Relaxed structures: SrLaPt2P2

Films of SrLaPt2P2 with (11-20) faces were cut to different thicknesses. Each has the bulk's composition, and bare surfaces. The in-plane lattice was held at the bulk's, and all atoms relaxed.

The (11-20) surface of SrLaPt2P2 (P-3m1), 4.1 Å film, relaxed in r2SCAN:
12
Lattice="8.5951 0 0 0 7.2287 0 0 0 15.0704" pbc="T T F"
P 2.17 0.857 6.267
P 6.425 6.371 6.267
Sr 0 3.614 6.473
La 4.298 3.614 6.59
Pt 6.339 1.327 6.984
Pt 2.257 5.902 6.984
Pt 2.257 2.287 8.087
Pt 6.339 4.941 8.087
La 4.298 0 8.48
Sr 0 0 8.598
P 6.425 2.757 8.803
P 2.17 4.472 8.803

The (11-20) surface of SrLaPt2P2 (P-3m1), 4.1 Å film, relaxed in PBEsol:
12
Lattice="8.4914 0 0 0 7.1702 0 0 0 15.0704" pbc="T T F"
P 2.167 0.852 6.262
P 6.325 6.318 6.262
Sr 0 3.585 6.506
La 4.246 3.585 6.585
Pt 6.254 1.327 6.971
Pt 2.237 5.843 6.971
Pt 2.237 2.258 8.099
Pt 6.254 4.912 8.099
La 4.246 0 8.485
Sr 0 0 8.565
P 6.325 2.733 8.808
P 2.167 4.437 8.808

The (11-20) surface of SrLaPt2P2 (P-3m1), 6.2 Å film, relaxed in r2SCAN:
18
Lattice="8.5951 0 0 0 7.2287 0 0 0 17.1408" pbc="T T F"
P 2.284 1.296 6.439
P 6.311 5.933 6.439
Sr 0 3.614 6.455
La 4.298 3.614 6.513
Pt 6.381 1.08 6.806
Pt 2.214 6.149 6.806
Sr 0 0 8.57
La 4.298 0 8.57
Pt 2.147 2.33 8.57
P 6.286 2.579 8.57
P 2.309 4.65 8.57
Pt 6.448 4.899 8.57
Pt 6.381 1.08 10.334
Pt 2.214 6.149 10.334
La 4.298 3.614 10.628
P 2.284 1.296 10.701
Sr 0 3.614 10.686
P 6.311 5.933 10.701

The (11-20) surface of SrLaPt2P2 (P-3m1), 6.2 Å film, relaxed in PBEsol:
18
Lattice="8.4914 0 0 0 7.1702 0 0 0 17.1408" pbc="T T F"
P 2.267 1.277 6.444
P 6.225 5.893 6.444
Sr 0 3.585 6.481
La 4.246 3.585 6.535
Pt 6.294 1.071 6.807
Pt 2.197 6.099 6.807
Sr 0 0 8.57
La 4.246 0 8.57
Pt 2.128 2.292 8.57
P 6.202 2.565 8.57
P 2.289 4.606 8.57
Pt 6.363 4.878 8.57
Pt 6.294 1.071 10.334
Pt 2.197 6.099 10.334
La 4.246 3.585 10.606
P 2.267 1.277 10.697
Sr 0 3.585 10.659
P 6.225 5.893 10.697

The (11-20) surface of SrLaPt2P2 (P-3m1), 8.3 Å film, relaxed in r2SCAN:
24
Lattice="8.5951 0 0 0 7.2287 0 0 0 19.2111" pbc="T T F"
P 2.277 1.358 6.41
P 6.318 5.87 6.41
Sr 0 3.614 6.466
La 4.298 3.614 6.533
Pt 6.387 0.993 6.755
Pt 2.208 6.235 6.755
Sr 0 0 8.524
La 4.298 0 8.514
P 6.326 2.501 8.52
P 2.269 4.728 8.52
Pt 2.168 2.303 8.623
Pt 6.427 4.925 8.623
Pt 6.427 1.311 10.588
Pt 2.168 5.918 10.588
P 2.269 1.114 10.691
Sr 0 3.614 10.687
La 4.298 3.614 10.698
P 6.326 6.115 10.691
Pt 2.208 2.621 12.456
Pt 6.387 4.608 12.456
Sr 0 0 12.745
La 4.298 0 12.678
P 6.318 2.256 12.801
P 2.277 4.973 12.801

The (11-20) surface of SrLaPt2P2 (P-3m1), 8.3 Å film, relaxed in PBEsol:
24
Lattice="8.4914 0 0 0 7.1702 0 0 0 19.2111" pbc="T T F"
P 2.275 1.332 6.429
P 6.216 5.839 6.429
Sr 0 3.585 6.5
La 4.246 3.585 6.568
Pt 6.308 0.999 6.769
Pt 2.183 6.172 6.769
Sr 0 0 8.533
La 4.246 0 8.534
P 6.234 2.482 8.545
P 2.258 4.688 8.545
Pt 2.136 2.29 8.615
Pt 6.355 4.881 8.615
Pt 6.355 1.296 10.596
Pt 2.136 5.875 10.596
P 2.258 1.103 10.666
Sr 0 3.585 10.678
La 4.246 3.585 10.677
P 6.234 6.067 10.666
Pt 2.183 2.586 12.442
Pt 6.308 4.584 12.442
La 4.246 0 12.643
Sr 0 0 12.711
P 6.216 2.253 12.783
P 2.275 4.917 12.783
